Relaxed structures: Ta3WO8

In Ta3WO8, every O atom was replaced by S or Se. Each began in the structure of Ta3WO8, and the atoms and the lattice relaxed within its symmetry.

Ta3WS8 (Cmmm), unstable to distortion according to a learned potential, relaxed in PBEsol (GPAW):
{"group": "Cmmm", "cell": {"a": 8.399, "b": 8.428, "c": 6.539}, "sites": [["S", "4g", 0.2137, 0.5, 0], ["S", "4h", 0.2069, 0.5, 0.5], ["S", "8n", 0, 0.2071, 0.2467], ["Ta", "2d", 0, 0, 0.5], ["Ta", "4l", 0, 0.5, 0.2431], ["W", "2a", 0, 0, 0]]}

Ta3WSe8 (Cmmm), unstable to distortion according to a learned potential, relaxed in PBEsol (GPAW):
{"group": "Cmmm", "cell": {"a": 8.85, "b": 8.878, "c": 6.79}, "sites": [["Se", "4g", 0.2163, 0.5, 0], ["Se", "4h", 0.2065, 0.5, 0.5], ["Se", "8n", 0, 0.2087, 0.2478], ["Ta", "2d", 0, 0, 0.5], ["Ta", "4l", 0, 0.5, 0.238], ["W", "2a", 0, 0, 0]]}
